Crystal record: Mn4GaAlC4 (C2/m)

Mn4GaAlC4 was built from Mn4GaAlB4 (C2/m; itself made from Mn2AlB2 by substitution) by replacing B by C.

How was it computed?
PBE: plane-wave DFT (VASP), gave the structure

Computing times, on virtual CPUs of a shared server
Method | k-points | One run
PBE (VASP) | 8×8×6 | 2.9 min on 8 CPUs
One run is the wall time to compute the 10-atom cell from scratch, at fixed geometry with those k-points, plus any analysis of its bands, orbitals and charges, which differs between methods.

An atom moved by 0.8 Å as the cell relaxed, so its bonds may not be those that it was built with. The cell's proportions changed by 76% as it relaxed. The density of states is a broadened average over interpolated bands, and can be 20% or more from the value at the Fermi level itself. The formation energy's elemental references include diamond-cubic C and antiferromagnetic fcc Mn. Bulk Mn4GaAlC4 was computed with parallel spins. At its relaxed geometry under PBE, one antiparallel start ends about 20 meV per magnetic atom lower, so the moment, gap and stability given are not the ground state's.

Where are the atoms?
The crystal is monoclinic (C2/m). Its primitive cell in POSCAR format:
Mn4GaAlC4
1.0
2.5626 -2.7368 -0.455
2.5626 2.7368 -0.455
-2.5555 0 7.9452
C Al Mn Ga
4 1 4 1
Direct
0.9104 0.9104 0.5471
0.5896 0.5896 0.4529
0.4104 0.4104 0.5471
0.0896 0.0896 0.4529
0 0 0
0.3132 0.8132 0.7511
0.6868 0.1868 0.2489
0.8132 0.3132 0.7511
0.1868 0.6868 0.2489
0.5 0.5 0

What does the calculation predict?
Property | PBE
Formation energy (eV/atom) | 0.279
Spin moment per atom (μB) | 0.93
Volume per atom (Å³) | 10.51
Density of states at E_F (states/eV per atom) | 0.66

It has no band gap in PBE, and the states at the Fermi level are mainly Mn d. The machine-learned potential SevenNet-0 has no result, as it relaxes the crystal to another structure.

What is known of its stability?
In PBE it is unstable against its elements.